Relaxed structures: Hf4ZrSTe9

Sheets with different numbers of layers were taken from layered Hf4ZrSTe9, stacked as in the bulk. Each sheet stands free in vacuum, and its atoms and in-plane lattice relaxed.

Hf4ZrSTe9 (Cm), relaxed in r2SCAN+D3(BJ)-ATM:
{"group": "Cm", "cell": {"a": 24.586, "b": 3.943, "c": 9.647, "beta": 101.65}, "sites": [["Hf", "2a", 0.0024, 0, 0.0001], ["Hf", "2a", 0.1043, 0.5, 0.7994], ["Hf", "2a", 0.3004, 0.5, 0.4067], ["Hf", "2a", 0.4005, 0, 0.2023], ["S", "2a", 0.1708, 0, 0.8517], ["Te", "2a", 0.0163, 0, 0.7127], ["Te", "2a", 0.0884, 0.5, 0.0864], ["Te", "2a", 0.1138, 0.5, 0.5073], ["Te", "2a", 0.2156, 0, 0.317], ["Te", "2a", 0.2854, 0.5, 0.6964], ["Te", "2a", 0.3147, 0.5, 0.1162], ["Te", "2a", 0.3859, 0, 0.4913], ["Te", "2a", 0.4168, 0, 0.9148], ["Te", "2a", 0.4859, 0.5, 0.2881], ["Zr", "2a", 0.1988, 0, 0.6095]]}

A sheet of Hf4ZrSTe9 (Cm), 1 layer, relaxed in r2SCAN+D3(BJ):
15
Lattice="3.9501 0 0 -1.975 17.1083 0 0 0 16.6809" pbc="T T F"
Te 0 2.218 6.502
Te 1.975 5.735 6.497
Te 0 9.234 6.569
Te 0 15.828 6.587
S 1.975 12.606 7.16
Hf 1.975 3.418 8.219
Hf 0 6.887 8.256
Hf 1.975 17.051 8.303
Zr 1.975 10.358 8.376
Hf 0 13.599 8.416
Te 1.975 1.155 10.01
Te 0 4.567 9.976
Te 1.975 7.965 10.053
Te 0 11.385 10.248
Te 1.975 14.86 10.164

A sheet of Hf4ZrSTe9 (Cm), 1 layer, relaxed in rVV10:
15
Lattice="3.9679 0 0 -1.9839 17.2072 0 0 0 16.6809" pbc="T T F"
Te 0 2.23 6.475
Te 1.984 5.763 6.464
Te 0 9.281 6.523
Te 0 15.926 6.552
S 1.984 12.678 7.123
Hf 1.984 3.44 8.227
Hf 0 6.936 8.254
Hf 1.984 17.147 8.312
Zr 1.984 10.422 8.361
Hf 0 13.67 8.403
Te 0 4.6 10.02
Te 1.984 1.163 10.058
Te 1.984 8.02 10.088
Te 1.984 14.938 10.198
Te 0 11.446 10.278

A sheet of Hf4ZrSTe9 (Cm), 1 layer, relaxed in r2SCAN+D3(BJ)-ATM:
15
Lattice="3.9516 0 0 -1.9758 17.1149 0 0 0 16.6809" pbc="T T F"
Te 0 2.217 6.501
Te 1.976 5.737 6.496
Te 0 9.239 6.571
Te 0 15.833 6.589
S 1.976 12.611 7.164
Hf 1.976 3.419 8.216
Hf 0 6.89 8.254
Hf 1.976 17.059 8.303
Zr 1.976 10.363 8.377
Hf 0 13.606 8.419
Te 1.976 1.156 10.009
Te 0 4.568 9.973
Te 1.976 7.966 10.051
Te 0 11.388 10.249
Te 1.976 14.867 10.165

A sheet of Hf4ZrSTe9 (Cm), 2 layers, relaxed in r2SCAN+D3(BJ):
30
Lattice="3.9425 0 0 -1.9712 17.0881 0 0 0 23.4318" pbc="T T F"
Te 0 2.241 6.543
Te 1.971 5.703 6.523
Te 0 9.183 6.534
Te 0 15.838 6.554
S 1.971 12.575 7.088
Hf 1.971 3.415 8.285
Hf 0 6.873 8.269
Zr 1.971 10.335 8.329
Hf 0 13.579 8.336
Hf 1.971 17.032 8.3
Te 1.971 1.125 10.031
Te 0 4.581 10.035
Te 1.971 7.969 10.05
Te 1.971 14.807 10.104
Te 0 11.371 10.178
Te 0 2.332 13.302
Te 0 9.024 13.337
Te 1.971 12.503 13.34
Te 0 15.96 13.33
S 1.971 5.745 13.813
Hf 0 0.036 15.068
Zr 1.971 3.511 15.063
Hf 0 6.743 15.083
Hf 1.971 10.2 15.086
Hf 0 13.668 15.075
Te 1.971 1.169 16.829
Te 0 11.377 16.826
Te 1.971 14.83 16.826
Te 0 4.546 16.931
Te 1.971 7.957 16.869

A sheet of Hf4ZrSTe9 (Cm), 2 layers, relaxed in rVV10:
30
Lattice="3.9664 0 0 -1.9832 17.2131 0 0 0 23.4318" pbc="T T F"
Te 0 2.264 6.521
Te 1.983 5.737 6.494
Te 0 9.238 6.486
Te 0 15.962 6.511
S 1.983 12.663 7.042
Hf 1.983 3.444 8.302
Hf 0 6.93 8.269
Zr 1.983 10.411 8.309
Hf 0 13.668 8.309
Hf 1.983 17.154 8.301
Te 1.983 1.13 10.073
Te 0 4.625 10.088
Te 1.983 8.035 10.084
Te 1.983 14.905 10.125
Te 0 11.451 10.198
Te 0 2.345 13.263
Te 0 9.096 13.304
Te 1.983 12.597 13.321
Te 0 16.075 13.307
S 1.983 5.782 13.768
Hf 0 0.046 15.077
Zr 1.983 3.542 15.051
Hf 0 6.78 15.062
Hf 1.983 10.269 15.097
Hf 0 13.77 15.093
Te 1.983 1.191 16.871
Te 1.983 8.003 16.897
Te 0 11.459 16.875
Te 1.983 14.949 16.879
Te 0 4.58 16.961

A sheet of Hf4ZrSTe9 (Cm), 2 layers, relaxed in r2SCAN+D3(BJ)-ATM:
30
Lattice="3.9477 0 0 -1.9738 17.1069 0 0 0 23.4318" pbc="T T F"
Te 0 2.242 6.521
Te 1.974 5.711 6.5
Te 0 9.197 6.516
Te 0 15.854 6.538
S 1.974 12.592 7.074
Hf 0 6.881 8.245
Hf 1.974 3.419 8.258
Zr 1.974 10.348 8.311
Hf 0 13.594 8.322
Hf 1.974 17.051 8.281
Te 1.974 1.13 10.008
Te 0 4.585 10.007
Te 1.974 7.977 10.026
Te 1.974 14.826 10.087
Te 0 11.383 10.161
Te 0 2.338 13.325
Te 0 15.978 13.346
Te 0 9.028 13.359
Te 1.974 12.513 13.356
S 1.974 5.751 13.845
Hf 0 0.036 15.084
Zr 1.974 3.514 15.089
Hf 0 6.75 15.112
Hf 1.974 10.209 15.105
Hf 0 13.682 15.088
Te 1.974 1.165 16.847
Te 0 11.39 16.84
Te 1.974 14.844 16.838
Te 1.974 7.969 16.893
Te 0 4.549 16.956
